Relaxed structures: RbCu2Br3

In RbCu2Br3, one Br atom in 12 (4-fold site) was replaced by S, Se or I. All runs used one cell of 24 atoms, in which the atoms and the lattice relaxed.

RbCu2Br3 (Cmcm), relaxed in HSE06:
{"group": "Cmcm", "cell": {"a": 10.111, "b": 13.18, "c": 5.405}, "sites": [["Br", "4c", 0, 0.3954, 0.75], ["Br", "8g", 0.2112, 0.1244, 0.75], ["Cu", "8e", 0.1718, 0.5, 0], ["Rb", "4c", 0, 0.2074, 0.25]]}

RbCu2Br3 (Cmcm), relaxed in r2SCAN+D3(BJ):
{"group": "Cmcm", "cell": {"a": 10.057, "b": 12.515, "c": 5.195}, "sites": [["Br", "4c", 0, 0.3893, 0.75], ["Br", "8g", 0.2087, 0.1303, 0.75], ["Cu", "8e", 0.1711, 0.5, 0], ["Rb", "4c", 0, 0.1975, 0.25]]}

RbCu2Br3 (Cmcm), relaxed in B3LYP:
{"group": "Cmcm", "cell": {"a": 10.319, "b": 13.642, "c": 5.5}, "sites": [["Br", "4c", 0, 0.3992, 0.75], ["Br", "8g", 0.2107, 0.1234, 0.75], ["Cu", "8e", 0.178, 0.5, 0], ["Rb", "4c", 0, 0.215, 0.25]]}

S substituting for Br (4-fold site) in RbCu2Br3 (Cmcm), 1 in 12, spin-polarized, relaxed in HSE06:
{"group": "Imm2", "cell": {"a": 9.86, "b": 11.122, "c": 12.879}, "sites": [["Br", "2b", 0, 0.5, 0.3934], ["Br", "4c", 0.211, 0, 0.1328], ["Br", "4c", 0.2185, 0.5, 0.1048], ["Br", "4d", 0, 0.2586, 0.6165], ["Br", "8e", 0.2148, 0.2476, 0.881], ["Cu", "8e", 0.1308, 0.1232, 0.486], ["Cu", "8e", 0.1703, 0.3788, 0.5056], ["Rb", "2a", 0, 0, 0.7927], ["Rb", "2b", 0, 0.5, 0.8243], ["Rb", "4d", 0, 0.2511, 0.2008], ["S", "2a", 0, 0, 0.3894]]}

S substituting for Br (4-fold site) in RbCu2Br3 (Cmcm), 1 in 12, spin-polarized, relaxed in PBEsol:
{"group": "Imm2", "cell": {"a": 9.821, "b": 10.515, "c": 12.436}, "sites": [["Br", "2b", 0, 0.5, 0.3931], ["Br", "4c", 0.2093, 0, 0.1389], ["Br", "4c", 0.2203, 0.5, 0.1055], ["Br", "4d", 0, 0.2642, 0.6222], ["Br", "8e", 0.212, 0.2439, 0.8762], ["Cu", "8e", 0.1285, 0.1271, 0.482], ["Cu", "8e", 0.1707, 0.3762, 0.5081], ["Rb", "2a", 0, 0, 0.7919], ["Rb", "2b", 0, 0.5, 0.8371], ["Rb", "4d", 0, 0.2541, 0.1994], ["S", "2a", 0, 0, 0.3809]]}

S substituting for Br (4-fold site) in RbCu2Br3 (Cmcm), 1 in 12, spin-polarized, relaxed in r2SCAN:
{"group": "Imm2", "cell": {"a": 9.91, "b": 10.727, "c": 12.601}, "sites": [["Br", "2b", 0, 0.5, 0.3909], ["Br", "4c", 0.2093, 0, 0.137], ["Br", "4c", 0.2201, 0.5, 0.1057], ["Br", "4d", 0, 0.2632, 0.6215], ["Br", "8e", 0.2119, 0.2446, 0.8792], ["Cu", "8e", 0.1279, 0.1261, 0.4823], ["Cu", "8e", 0.1692, 0.378, 0.5075], ["Rb", "2a", 0, 0, 0.794], ["Rb", "2b", 0, 0.5, 0.8322], ["Rb", "4d", 0, 0.2541, 0.1973], ["S", "2a", 0, 0, 0.3834]]}

S substituting for Br (4-fold site) in RbCu2Br3 (Cmcm), 1 in 12, spin-polarized, relaxed in r2SCAN+D3(BJ):
{"group": "Imm2", "cell": {"a": 9.774, "b": 10.724, "c": 12.223}, "sites": [["Br", "2b", 0, 0.5, 0.3838], ["Br", "4c", 0.2096, 0, 0.1389], ["Br", "4c", 0.217, 0.5, 0.1091], ["Br", "4d", 0, 0.2615, 0.6257], ["Br", "8e", 0.2096, 0.2448, 0.8779], ["Cu", "8e", 0.1289, 0.1257, 0.4828], ["Cu", "8e", 0.1654, 0.3785, 0.5067], ["Rb", "2a", 0, 0, 0.8011], ["Rb", "2b", 0, 0.5, 0.8371], ["Rb", "4d", 0, 0.2527, 0.1903], ["S", "2a", 0, 0, 0.3802]]}

S substituting for Br (4-fold site) in RbCu2Br3 (Cmcm), 1 in 12, spin-polarized, relaxed in B3LYP:
{"group": "Imm2", "cell": {"a": 10.024, "b": 11.435, "c": 13.303}, "sites": [["Br", "2b", 0, 0.5, 0.3976], ["Br", "4c", 0.2081, 0, 0.1326], ["Br", "4c", 0.2208, 0.5, 0.1053], ["Br", "4d", 0, 0.261, 0.6121], ["Br", "8e", 0.2159, 0.2487, 0.8834], ["Cu", "8e", 0.1312, 0.1221, 0.486], ["Cu", "8e", 0.1797, 0.3817, 0.5052], ["Rb", "2a", 0, 0, 0.7856], ["Rb", "2b", 0, 0.5, 0.8151], ["Rb", "4d", 0, 0.2556, 0.2049], ["S", "2a", 0, 0, 0.3935]]}

Se substituting for Br (4-fold site) in RbCu2Br3 (Cmcm), 1 in 12, spin-polarized, relaxed in HSE06:
{"group": "Imm2", "cell": {"a": 9.854, "b": 11.166, "c": 12.936}, "sites": [["Br", "2b", 0, 0.5, 0.3931], ["Br", "4c", 0.2119, 0, 0.1317], ["Br", "4c", 0.22, 0.5, 0.1073], ["Br", "4d", 0, 0.2587, 0.6166], ["Br", "8e", 0.2132, 0.2475, 0.8828], ["Cu", "8e", 0.1321, 0.1246, 0.489], ["Cu", "8e", 0.1698, 0.3792, 0.5049], ["Rb", "2a", 0, 0, 0.7949], ["Rb", "2b", 0, 0.5, 0.8218], ["Rb", "4d", 0, 0.2554, 0.1967], ["Se", "2a", 0, 0, 0.3789]]}

Se substituting for Br (4-fold site) in RbCu2Br3 (Cmcm), 1 in 12, spin-polarized, relaxed in PBEsol:
{"group": "Imm2", "cell": {"a": 9.784, "b": 10.595, "c": 12.47}, "sites": [["Br", "2b", 0, 0.5, 0.3908], ["Br", "4c", 0.2114, 0, 0.1378], ["Br", "4c", 0.2211, 0.5, 0.1087], ["Br", "4d", 0, 0.2631, 0.6227], ["Br", "8e", 0.2104, 0.2444, 0.8787], ["Cu", "8e", 0.1297, 0.1278, 0.4864], ["Cu", "8e", 0.1685, 0.3774, 0.5067], ["Rb", "2a", 0, 0, 0.7951], ["Rb", "2b", 0, 0.5, 0.8333], ["Rb", "4d", 0, 0.2575, 0.1923], ["Se", "2a", 0, 0, 0.3704]]}

Se substituting for Br (4-fold site) in RbCu2Br3 (Cmcm), 1 in 12, spin-polarized, relaxed in r2SCAN:
{"group": "Imm2", "cell": {"a": 9.885, "b": 10.787, "c": 12.679}, "sites": [["Br", "2b", 0, 0.5, 0.3898], ["Br", "4c", 0.2107, 0, 0.1353], ["Br", "4c", 0.2213, 0.5, 0.1083], ["Br", "4d", 0, 0.263, 0.6215], ["Br", "8e", 0.2103, 0.2449, 0.8814], ["Cu", "8e", 0.129, 0.1273, 0.4866], ["Cu", "8e", 0.1682, 0.3788, 0.5061], ["Rb", "2a", 0, 0, 0.796], ["Rb", "2b", 0, 0.5, 0.8294], ["Rb", "4d", 0, 0.2573, 0.1922], ["Se", "2a", 0, 0, 0.3736]]}

Se substituting for Br (4-fold site) in RbCu2Br3 (Cmcm), 1 in 12, spin-polarized, relaxed in r2SCAN+D3(BJ):
{"group": "Imm2", "cell": {"a": 9.738, "b": 10.795, "c": 12.288}, "sites": [["Br", "2b", 0, 0.5, 0.3799], ["Br", "4c", 0.2123, 0, 0.1355], ["Br", "4c", 0.2177, 0.5, 0.1122], ["Br", "4d", 0, 0.2606, 0.6272], ["Br", "8e", 0.2083, 0.2451, 0.8808], ["Cu", "8e", 0.1299, 0.1267, 0.4878], ["Cu", "8e", 0.1603, 0.3789, 0.5047], ["Rb", "2a", 0, 0, 0.8041], ["Rb", "2b", 0, 0.5, 0.8347], ["Rb", "4d", 0, 0.2541, 0.1836], ["Se", "2a", 0, 0, 0.3707]]}

Se substituting for Br (4-fold site) in RbCu2Br3 (Cmcm), 1 in 12, spin-polarized, relaxed in B3LYP:
{"group": "Imm2", "cell": {"a": 10.033, "b": 11.459, "c": 13.38}, "sites": [["Br", "2b", 0, 0.5, 0.3984], ["Br", "4c", 0.2094, 0, 0.1319], ["Br", "4c", 0.2227, 0.5, 0.1077], ["Br", "4d", 0, 0.2606, 0.6119], ["Br", "8e", 0.2141, 0.2483, 0.8847], ["Cu", "8e", 0.1325, 0.1238, 0.4887], ["Cu", "8e", 0.1805, 0.3817, 0.5047], ["Rb", "2a", 0, 0, 0.7869], ["Rb", "2b", 0, 0.5, 0.8101], ["Rb", "4d", 0, 0.261, 0.2033], ["Se", "2a", 0, 0, 0.3828]]}

I substituting for Br (4-fold site) in RbCu2Br3 (Cmcm), 1 in 12, relaxed in HSE06 (doubtful: two programs disagree under PBEsol):
{"group": "Imm2", "cell": {"a": 10.214, "b": 10.851, "c": 13.174}, "sites": [["Br", "2b", 0, 0.5, 0.3951], ["Br", "4c", 0.2145, 0.5, 0.1276], ["Br", "4c", 0.2161, 0, 0.1268], ["Br", "4d", 0, 0.2501, 0.6059], ["Br", "8e", 0.2041, 0.247, 0.8833], ["Cu", "8e", 0.1673, 0.3753, 0.5015], ["Cu", "8e", 0.1714, 0.1232, 0.4997], ["I", "2a", 0, 0, 0.3839], ["Rb", "2a", 0, 0, 0.7949], ["Rb", "2b", 0, 0.5, 0.7924], ["Rb", "4d", 0, 0.2549, 0.1876]]}

I substituting for Br (4-fold site) in RbCu2Br3 (Cmcm), 1 in 12, relaxed in PBEsol (doubtful: two programs disagree under PBEsol):
{"group": "Imm2", "cell": {"a": 10.17, "b": 10.293, "c": 12.703}, "sites": [["Br", "2b", 0, 0.5, 0.3923], ["Br", "4c", 0.2151, 0, 0.132], ["Br", "4c", 0.2153, 0.5, 0.1332], ["Br", "4d", 0, 0.2516, 0.6081], ["Br", "8e", 0.2043, 0.2462, 0.8772], ["Cu", "8e", 0.1683, 0.375, 0.5017], ["Cu", "8e", 0.1723, 0.124, 0.4999], ["I", "2a", 0, 0, 0.3828], ["Rb", "2a", 0, 0, 0.7964], ["Rb", "2b", 0, 0.5, 0.7972], ["Rb", "4d", 0, 0.2549, 0.1848]]}

I substituting for Br (4-fold site) in RbCu2Br3 (Cmcm), 1 in 12, relaxed in r2SCAN (doubtful: two programs disagree under PBEsol):
{"group": "Imm2", "cell": {"a": 10.309, "b": 10.42, "c": 12.913}, "sites": [["Br", "2b", 0, 0.5, 0.3913], ["Br", "4c", 0.2158, 0.5, 0.1321], ["Br", "4c", 0.216, 0, 0.1302], ["Br", "4d", 0, 0.252, 0.6084], ["Br", "8e", 0.2025, 0.2462, 0.881], ["Cu", "8e", 0.1666, 0.3751, 0.5015], ["Cu", "8e", 0.1717, 0.1231, 0.4997], ["I", "2a", 0, 0, 0.3829], ["Rb", "2a", 0, 0, 0.7956], ["Rb", "2b", 0, 0.5, 0.7966], ["Rb", "4d", 0, 0.2544, 0.1818]]}

I substituting for Br (4-fold site) in RbCu2Br3 (Cmcm), 1 in 12, relaxed in r2SCAN+D3(BJ):
{"group": "Imm2", "cell": {"a": 10.199, "b": 10.398, "c": 12.513}, "sites": [["Br", "2b", 0, 0.5, 0.3858], ["Br", "4c", 0.2145, 0.5, 0.1365], ["Br", "4c", 0.2152, 0, 0.1318], ["Br", "4d", 0, 0.2518, 0.6129], ["Br", "8e", 0.2006, 0.2474, 0.8793], ["Cu", "8e", 0.1645, 0.3752, 0.5004], ["Cu", "8e", 0.1705, 0.1231, 0.5011], ["I", "2a", 0, 0, 0.3794], ["Rb", "2a", 0, 0, 0.8019], ["Rb", "2b", 0, 0.5, 0.802], ["Rb", "4d", 0, 0.2531, 0.1727]]}

I substituting for Br (4-fold site) in RbCu2Br3 (Cmcm), 1 in 12, relaxed in B3LYP:
{"group": "Imm2", "cell": {"a": 10.412, "b": 11.044, "c": 13.686}, "sites": [["Br", "2b", 0, 0.5, 0.3997], ["Br", "4c", 0.2127, 0.5, 0.1249], ["Br", "4c", 0.2135, 0, 0.1252], ["Br", "4d", 0, 0.2509, 0.6016], ["Br", "8e", 0.2059, 0.2457, 0.8818], ["Cu", "8e", 0.1743, 0.3746, 0.5027], ["Cu", "8e", 0.1797, 0.1225, 0.498], ["I", "2a", 0, 0, 0.3885], ["Rb", "2a", 0, 0, 0.7872], ["Rb", "2b", 0, 0.5, 0.7826], ["Rb", "4d", 0, 0.2589, 0.2042]]}
